Relaxed structures: La2CoGe2

In La2CoGe2, a fraction x of the Ge atoms was replaced by Si. Every composition used one cell of 10 atoms with 4 of these sites, and the atoms and the lattice relaxed.

La2CoGe2 (C2/m), relaxed in PBEsol (Quantum ESPRESSO):
{"group": "C2/m", "cell": {"a": 11.089, "b": 4.143, "c": 11.004, "beta": 117.84}, "sites": [["Co", "4i", 0.0443, 0.5, 0.8011], ["Ge", "4i", 0.0418, 0, 0.91], ["Ge", "4i", 0.1104, 0.5, 0.6217], ["La", "4i", 0.1053, 0, 0.3954], ["La", "4i", 0.2082, 0.5, 0.1423]]}

La4Co2SiGe3 (Cm), relaxed in PBEsol (Quantum ESPRESSO):
{"group": "Cm", "cell": {"a": 11.094, "b": 4.112, "c": 10.928, "beta": 117.53}, "sites": [["Co", "2a", 0.0442, 0.5, 0.8009], ["Co", "2a", 0.4569, 0, 0.1922], ["Ge", "2a", 0.0354, 0, 0.9117], ["Ge", "2a", 0.1112, 0.5, 0.6213], ["Ge", "2a", 0.3914, 0, 0.376], ["La", "2a", 0.1083, 0, 0.396], ["La", "2a", 0.2077, 0.5, 0.1417], ["La", "2a", 0.289, 0, 0.8616], ["La", "2a", 0.3955, 0.5, 0.6054], ["Si", "2a", 0.4604, 0.5, 0.0932]]}

La2CoSiGe (Cm), relaxed in PBEsol (Quantum ESPRESSO):
{"group": "Cm", "cell": {"a": 11.054, "b": 4.116, "c": 10.868, "beta": 117.83}, "sites": [["Co", "2a", 0.0402, 0.5, 0.8071], ["Co", "2a", 0.456, 0, 0.2025], ["Ge", "2a", 0.1047, 0.5, 0.621], ["Ge", "2a", 0.4642, 0.5, 0.0889], ["La", "2a", 0.1086, 0, 0.3971], ["La", "2a", 0.2131, 0.5, 0.1412], ["La", "2a", 0.291, 0, 0.8572], ["La", "2a", 0.3886, 0.5, 0.5995], ["Si", "2a", 0.0378, 0, 0.906], ["Si", "2a", 0.3957, 0, 0.3796]]}

La4Co2Si3Ge (Cm), relaxed in PBEsol (Quantum ESPRESSO):
{"group": "Cm", "cell": {"a": 11.016, "b": 4.119, "c": 10.802, "beta": 118.0}, "sites": [["Co", "2a", 0.0409, 0.5, 0.7964], ["Co", "2a", 0.4598, 0, 0.1967], ["Ge", "2a", 0.0344, 0, 0.9103], ["La", "2a", 0.115, 0, 0.4028], ["La", "2a", 0.2107, 0.5, 0.1451], ["La", "2a", 0.286, 0, 0.8581], ["La", "2a", 0.3888, 0.5, 0.5986], ["Si", "2a", 0.1007, 0.5, 0.6175], ["Si", "2a", 0.402, 0, 0.3798], ["Si", "2a", 0.4616, 0.5, 0.0947]]}

La2CoSi2 (C2/m), relaxed in PBEsol (Quantum ESPRESSO):
{"group": "C2/m", "cell": {"a": 11.02, "b": 4.092, "c": 10.72, "beta": 117.79}, "sites": [["Co", "4i", 0.0395, 0.5, 0.803], ["La", "4i", 0.1142, 0, 0.4022], ["La", "4i", 0.2127, 0.5, 0.1413], ["Si", "4i", 0.0332, 0, 0.9075], ["Si", "4i", 0.0988, 0.5, 0.6197]]}
